Sr2CaTi2O7 (I4mm)

The starting structure is that of Sr3Ti2O7 (I4/mmm), with 1/3 of the Sr replaced by Ca in one ordered arrangement.

How was it computed?
PBE: plane-wave DFT (VASP), gave the structure
MACE-MPA-0: machine-learned potential, relaxed for itself

A machine-learned potential finds that this structure, once disturbed, distorts and gains at least 6 meV per atom.

Where are the atoms?
The crystal is tetragonal (I4mm). Its primitive cell in POSCAR format:
Sr2CaTi2O7
1.0
0 2.7724 -2.7724
0 2.7724 2.7724
10.0768 0 -2.7724
O Ca Ti Sr
7 1 2 2
Direct
0.4023 0.0977 0.1954
0.8015 0.1985 0.3971
0.9999 0.0001 0.0003
0.0996 0.4004 0.8008
0.5996 0.9004 0.8008
0.9023 0.5977 0.1954
0.1953 0.8047 0.6093
0.6838 0.3162 0.6325
0.1007 0.8993 0.7986
0.9008 0.0992 0.1984
0.314 0.686 0.3721
0.5003 0.4997 0.9994

Ti has 6 O at 1.91 to 2.03 Å.

What does the calculation predict?
Property | PBE | MACE-MPA-0
Band gap (eV) | 1.84 | n/a
Formation energy (eV/atom) | −3.107 | −3.237
Volume per atom (Å³) | 12.91 | 12.93
Harmonic-mean electron mass (m_e) | 0.612 | n/a
Harmonic-mean hole mass (m_e) | 1.36 | n/a
Mean electronic permittivity | 5.46 | n/a
Highest TO phonon at Γ (cm⁻¹) | 686 | 701

In PBE the gap is indirect; the valence edge is mainly O p; the conduction edge is mainly Ti d.

What is known of its stability?
At 0 K, PBE finds it unstable, with imaginary vibration at the zone centre (down to 76i cm⁻¹).

Computing times, on virtual CPUs of a shared server
Method | k-points | One run
PBE (VASP) | 6×6×6 | 6.7 min on 1 CPU
MACE-MPA-0 | n/a | under 1 s on 1 CPU
One run is the wall time to compute the 12-atom cell from scratch, at fixed geometry with those k-points, plus any analysis of its bands, orbitals and charges, which differs between methods.